Relaxed structures: Pd4Au5

Films of Pd4Au5 with (100) faces were cut to different thicknesses. Each has the bulk's composition, and bare surfaces. Indices refer to the conventional cell of the ordered crystal (I4/mmm). On the cubic axes of the simpler crystal in which Pd and Au aren't told apart, (100) is of the type {110}. The in-plane lattice was held at the bulk's, and all atoms relaxed.

The (100) surface of Pd4Au5 (I4/mmm), 4.3 Å film, relaxed in r2SCAN:
9
Lattice="8.5843 0 0 0 3.985 0 0 0 15.891" pbc="T T F"
Au 0 0 6.497
Pd 2.833 0 6.607
Pd 5.751 0 6.607
Au 1.437 1.992 7.946
Au 4.292 1.992 7.946
Au 7.148 1.992 7.946
Pd 2.833 0 9.284
Pd 5.751 0 9.284
Au 0 0 9.394

The (100) surface of Pd4Au5 (I4/mmm), 4.3 Å film, relaxed in PBEsol:
9
Lattice="8.5011 0 0 0 3.9486 0 0 0 15.891" pbc="T T F"
Au 0 0 6.517
Pd 2.815 0 6.619
Pd 5.686 0 6.619
Au 1.423 1.974 7.946
Au 4.251 1.974 7.946
Au 7.078 1.974 7.946
Pd 2.815 0 9.272
Pd 5.686 0 9.272
Au 0 0 9.374

The (100) surface of Pd4Au5 (I4/mmm), 8.5 Å film, relaxed in r2SCAN:
18
Lattice="8.5843 0 0 0 3.985 0 0 0 20.1416" pbc="T T F"
Au 0 0 6.528
Pd 2.834 0 6.581
Pd 5.75 0 6.581
Au 4.292 1.992 7.812
Au 1.448 1.992 7.9
Au 7.136 1.992 7.9
Pd 2.861 0 9.338
Pd 5.723 0 9.338
Au 0 0 9.437
Au 4.292 1.992 10.705
Pd 1.431 1.992 10.804
Pd 7.153 1.992 10.804
Au 2.844 0 12.242
Au 5.74 0 12.242
Au 0 0 12.329
Pd 1.458 1.992 13.561
Au 4.292 1.992 13.613
Pd 7.126 1.992 13.561

The (100) surface of Pd4Au5 (I4/mmm), 8.5 Å film, relaxed in PBEsol:
18
Lattice="8.5011 0 0 0 3.9486 0 0 0 20.1416" pbc="T T F"
Au 0 0 6.559
Pd 2.819 0 6.621
Pd 5.682 0 6.621
Au 1.433 1.974 7.918
Au 4.251 1.974 7.857
Au 7.068 1.974 7.918
Au 0 0 9.428
Pd 2.833 0 9.352
Pd 5.668 0 9.352
Au 4.251 1.974 10.714
Pd 1.418 1.974 10.79
Pd 7.083 1.974 10.79
Au 2.818 0 12.224
Au 5.683 0 12.224
Au 0 0 12.285
Pd 1.431 1.974 13.521
Pd 7.07 1.974 13.521
Au 4.251 1.974 13.583

The (100) surface of Pd4Au5 (I4/mmm), 12.8 Å film, relaxed in r2SCAN:
27
Lattice="8.5843 0 0 0 3.985 0 0 0 24.3922" pbc="T T F"
Au 0 0 6.521
Pd 2.844 0 6.569
Pd 5.74 0 6.569
Au 4.292 1.992 7.816
Au 1.459 1.992 7.868
Au 7.126 1.992 7.868
Pd 2.862 0 9.336
Pd 5.723 0 9.336
Au 0 0 9.392
Au 4.292 1.992 10.713
Pd 1.436 1.992 10.768
Pd 7.148 1.992 10.768
Au 0 0 12.196
Au 2.841 0 12.196
Au 5.743 0 12.196
Pd 1.436 1.992 13.625
Pd 7.148 1.992 13.625
Au 4.292 1.992 13.679
Au 0 0 15
Pd 2.862 0 15.056
Pd 5.723 0 15.056
Au 1.459 1.992 16.524
Au 7.126 1.992 16.524
Au 4.292 1.992 16.576
Pd 2.844 0 17.823
Pd 5.74 0 17.823
Au 0 0 17.872

The (100) surface of Pd4Au5 (I4/mmm), 12.8 Å film, relaxed in PBEsol:
27
Lattice="8.5011 0 0 0 3.9486 0 0 0 24.3922" pbc="T T F"
Au 0 0 6.568
Pd 2.827 0 6.627
Pd 5.674 0 6.627
Au 1.441 1.974 7.907
Au 4.251 1.974 7.876
Au 7.06 1.974 7.907
Au 0 0 9.41
Pd 2.832 0 9.368
Pd 5.669 0 9.368
Au 4.251 1.974 10.735
Pd 1.42 1.974 10.779
Pd 7.081 1.974 10.779
Au 0 0 12.196
Au 2.813 0 12.196
Au 5.688 0 12.196
Pd 1.42 1.974 13.613
Pd 7.081 1.974 13.613
Au 4.251 1.974 13.657
Au 0 0 14.983
Pd 2.832 0 15.024
Pd 5.669 0 15.024
Au 1.441 1.974 16.485
Au 4.251 1.974 16.516
Au 7.06 1.974 16.485
Au 0 0 17.824
Pd 2.827 0 17.765
Pd 5.674 0 17.765

The (100) surface of Pd4Au5 (I4/mmm), 17.0 Å film, relaxed in r2SCAN:
36
Lattice="8.5843 0 0 0 3.985 0 0 0 28.6428" pbc="T T F"
Au 0 0 6.507
Pd 2.845 0 6.558
Pd 5.74 0 6.558
Au 4.292 1.992 7.801
Au 1.455 1.992 7.851
Au 7.129 1.992 7.851
Pd 2.86 0 9.317
Pd 5.724 0 9.317
Au 0 0 9.38
Au 4.292 1.992 10.694
Pd 1.432 1.992 10.752
Pd 7.152 1.992 10.752
Au 0 0 12.192
Au 2.833 0 12.168
Au 5.751 0 12.168
Pd 1.434 1.992 13.616
Au 4.292 1.992 13.631
Pd 7.15 1.992 13.616
Au 0 0 15.011
Pd 2.858 0 15.026
Pd 5.726 0 15.026
Au 1.459 1.992 16.475
Au 4.292 1.992 16.451
Au 7.125 1.992 16.475
Au 0 0 17.949
Pd 2.86 0 17.891
Pd 5.724 0 17.891
Pd 1.432 1.992 19.326
Au 4.292 1.992 19.262
Pd 7.153 1.992 19.326
Au 0 0 20.842
Au 2.837 0 20.792
Au 5.747 0 20.792
Pd 1.447 1.992 22.084
Au 4.292 1.992 22.136
Pd 7.137 1.992 22.084

The (100) surface of Pd4Au5 (I4/mmm), 17.0 Å film, relaxed in PBEsol:
36
Lattice="8.5011 0 0 0 3.9486 0 0 0 28.6428" pbc="T T F"
Au 0 0 6.569
Pd 2.827 0 6.63
Pd 5.675 0 6.63
Au 1.438 1.974 7.908
Au 4.251 1.974 7.875
Au 7.063 1.974 7.908
Au 0 0 9.414
Pd 2.832 0 9.364
Pd 5.669 0 9.364
Au 4.251 1.974 10.734
Pd 1.417 1.974 10.782
Pd 7.085 1.974 10.782
Au 0 0 12.208
Au 2.807 0 12.187
Au 5.694 0 12.187
Pd 1.419 1.974 13.623
Au 4.251 1.974 13.635
Pd 7.082 1.974 13.623
Au 0 0 15.007
Pd 2.831 0 15.02
Pd 5.67 0 15.02
Au 4.251 1.974 16.435
Au 1.444 1.974 16.455
Au 7.058 1.974 16.455
Au 0 0 17.909
Pd 2.834 0 17.861
Pd 5.667 0 17.861
Au 4.251 1.974 19.229
Pd 1.419 1.974 19.279
Pd 7.082 1.974 19.279
Au 2.812 0 20.735
Au 5.689 0 20.735
Au 0 0 20.768
Pd 1.424 1.974 22.013
Pd 7.077 1.974 22.013
Au 4.251 1.974 22.073
